Relaxed structures: ZrPtSe4

In ZrPtSe4, every Pt atom was replaced by Ti, Sn or Hf. Each began in the structure of ZrPtSe4, and the atoms and the lattice relaxed within its symmetry.

ZrPtSe4 (P2/m), unstable to distortion according to a learned potential, relaxed in vdW-DF-C09 (SIESTA):
{"group": "P2/m", "cell": {"a": 5.961, "b": 3.754, "c": 6.065, "beta": 92.86}, "sites": [["Pt", "1f", 0, 0.5, 0.5], ["Se", "2m", 0.2572, 0, 0.6516], ["Se", "2n", 0.2754, 0.5, 0.1798], ["Zr", "1a", 0, 0, 0]]}

ZrTiSe4 (P2/m), relaxed in vdW-DF-C09 (SIESTA):
{"group": "P2/m", "cell": {"a": 5.986, "b": 3.637, "c": 6.309, "beta": 90.05}, "sites": [["Se", "2m", 0.2577, 0, 0.3448], ["Se", "2n", 0.2666, 0.5, 0.8219], ["Ti", "1f", 0, 0.5, 0.5], ["Zr", "1a", 0, 0, 0]]}

ZrSnSe4 (P2/m), relaxed in r2SCAN+D3(BJ) (VASP):
{"group": "P2/m", "cell": {"a": 6.161, "b": 3.796, "c": 6.692, "beta": 91.85}, "sites": [["Se", "2m", 0.2534, 0, 0.6713], ["Se", "2n", 0.2562, 0.5, 0.1663], ["Sn", "1f", 0, 0.5, 0.5], ["Zr", "1a", 0, 0, 0]]}

ZrSnSe4 (P2/m), relaxed in vdW-DF-C09 (SIESTA):
{"group": "P2/m", "cell": {"a": 6.013, "b": 3.79, "c": 6.73, "beta": 91.73}, "sites": [["Se", "2m", 0.2654, 0, 0.679], ["Se", "2n", 0.2656, 0.5, 0.1632], ["Sn", "1f", 0, 0.5, 0.5], ["Zr", "1a", 0, 0, 0]]}

ZrHfSe4 (P2/m), relaxed in r2SCAN+D3(BJ) (VASP):
{"group": "P2/m", "cell": {"a": 6.184, "b": 3.764, "c": 6.52, "beta": 90.01}, "sites": [["Hf", "1f", 0, 0.5, 0.5], ["Se", "2m", 0.2516, 0, 0.6637], ["Se", "2n", 0.2531, 0.5, 0.1698], ["Zr", "1a", 0, 0, 0]]}

ZrHfSe4 (P2/m), relaxed in vdW-DF-C09 (SIESTA):
{"group": "P2/m", "cell": {"a": 6.073, "b": 3.735, "c": 6.47, "beta": 90.01}, "sites": [["Hf", "1f", 0, 0.5, 0.5], ["Se", "2m", 0.2608, 0, 0.6644], ["Se", "2n", 0.2621, 0.5, 0.1691], ["Zr", "1a", 0, 0, 0]]}

ZrSnSe4 (P2/m), held on the lattice of ZrPtSe4, relaxed in r2SCAN+D3(BJ) (VASP):
{"group": "P2/m", "cell": {"a": 6.062, "b": 3.758, "c": 6.161, "beta": 92.17}, "sites": [["Se", "2m", 0.2679, 0, 0.6688], ["Se", "2n", 0.2712, 0.5, 0.1622], ["Sn", "1f", 0, 0.5, 0.5], ["Zr", "1a", 0, 0, 0]]}

ZrSnSe4 (P2/m), held on the lattice of ZrPtSe4, relaxed in rev-vdW-DF2 (VASP):
{"group": "P2/m", "cell": {"a": 6.027, "b": 3.771, "c": 6.103, "beta": 92.63}, "sites": [["Se", "2m", 0.2761, 0, 0.673], ["Se", "2n", 0.2785, 0.5, 0.1595], ["Sn", "1f", 0, 0.5, 0.5], ["Zr", "1a", 0, 0, 0]]}

ZrSnSe4 (P2/m), held on the lattice of ZrPtSe4, relaxed in vdW-DF-C09 (SIESTA):
{"group": "P2/m", "cell": {"a": 5.961, "b": 3.754, "c": 6.065, "beta": 92.86}, "sites": [["Se", "2m", 0.2805, 0, 0.675], ["Se", "2n", 0.2815, 0.5, 0.1597], ["Sn", "1f", 0, 0.5, 0.5], ["Zr", "1a", 0, 0, 0]]}
